Crystal record: Co5Pd3 (I4/mmm)

The starting structure is that of Co (Fm-3m), with 3/8 of the Co replaced by Pd in one ordered arrangement.

Our DFT code relaxed the cell in PBEsol, with our DFT code's soft PAW datasets, plane waves to 420 eV, Gaussian smearing of 0.1 eV. A copy was also relaxed with the machine-learned potential PET-OMat-S and r2SCAN (our DFT code).

Computing times, on virtual CPUs of a shared AMD EPYC server
Method | k-points | One run
PBEsol (our DFT code) | 10×10×10 | 1.7 min on 1 CPU
r2SCAN (our DFT code) | 10×10×10 | 92 s on 1 CPU
r2SCAN-L (VASP) | 10×10×10 | not given
HSE06 (our DFT code) | 10×10×10 | 1.9 min on 16 CPUs
HSEsol (our DFT code) | 10×10×10 | 1.7 min on 16 CPUs
PET-OMat-S | n/a | under 1 s on 1 CPU
PBEsol+DMFT (w2dynamics) | 10×10×10 | not given
One run is the wall time to compute the 8-atom cell from scratch, at fixed geometry with those k-points, plus any analysis of its bands, orbitals and charges, which differs between methods. DMFT's k-points and times are for primitive cells, which can have fewer atoms, and one run covers its bands and all the iterations of its loop.

The density of states is a broadened average over interpolated bands, and can be 20% or more from the value at the Fermi level itself. Bulk Co5Pd3 was computed with parallel spins. At its relaxed geometry under PBEsol, the lower of two antiparallel starts ends about 125 meV per magnetic atom higher, and no other order was tried.

data_Co5Pd3
_symmetry_space_group_name_H-M 'I4/mmm'
_symmetry_Int_Tables_number 139
_cell_length_a 5.177
_cell_length_b 5.177
_cell_length_c 7.27
_cell_angle_alpha 90
_cell_angle_beta 90
_cell_angle_gamma 90
loop_
_atom_site_label
_atom_site_fract_x
_atom_site_fract_y
_atom_site_fract_z
Co1 0 0 0.5
Co2 0.25 0.25 0.25
Pd1 0 0.5 0
Pd2 0 0 0

At 0 K, PBEsol finds no imaginary vibration at the zone centre, though r2SCAN finds it unstable against strain. In PBEsol it is unstable against its elements.

Property | Method and value
Formation energy (eV/atom) | PBEsol gives 0.098, PET-OMat-S gives 0.079, r2SCAN gives 0.053
Bulk modulus (GPa) | PBEsol gives 216, PET-OMat-S gives 161
Density of states within 0.4 eV of E_F (states/eV per atom) | PBEsol gives 1.12, r2SCAN gives 0.86
Shear modulus (GPa) | PBEsol gives 108, PET-OMat-S gives 82

The hybrid HSE06 in our DFT code disagrees on the density of states within 0.4 eV of E_F, giving 0.38 states/eV per atom. The hybrid HSEsol in our DFT code disagrees on the density of states within 0.4 eV of E_F, giving 0.40 states/eV per atom.